Computed properties of CdTa2O6 (C2/m)

CdTa2O6 was built from CdV2O6 (C2/m) by replacing V by Ta.

Structure relaxed by PBEsol in the program VASP.

Computing times, on virtual CPUs of a shared server
Method | k-points | One run
PBEsol (VASP) | 9×9×5 | 2.9 min on 6 CPUs
One run is the wall time to compute the 9-atom cell from scratch, at fixed geometry with those k-points, plus any analysis of its bands, orbitals and charges, which differs between methods.

The crystal is monoclinic (C2/m). Its primitive cell in POSCAR format:
CdTa2O6
1.0
4.9901 -1.8954 -0.0732
4.9901 1.8954 -0.0732
-3.0027 0 6.3887
O Ta Cd
6 2 1
Direct
0.0144 0.0144 0.6903
0.9856 0.9856 0.3097
0.3401 0.3401 0.887
0.6599 0.6599 0.113
0.3013 0.3013 0.4357
0.6987 0.6987 0.5643
0.1787 0.1787 0.6285
0.8213 0.8213 0.3715
0 0 0

Ta has 6 O at 1.83 to 2.23 Å; Cd has 6 O at 2.25 to 2.38 Å.

Property | PBEsol
Band gap (eV) | 3.67
Formation energy (eV/atom) | −2.526
Volume per atom (Å³) | 13.34
Harmonic-mean electron mass (m_e) | 0.887
Harmonic-mean hole mass (m_e) | 1.14

In PBEsol the gap is indirect; the valence edge is mainly O p; the conduction edge is mainly Ta d and Cd s. The machine-learned potential MACE-MPA-0 has no result, as it relaxes the parent to another structure.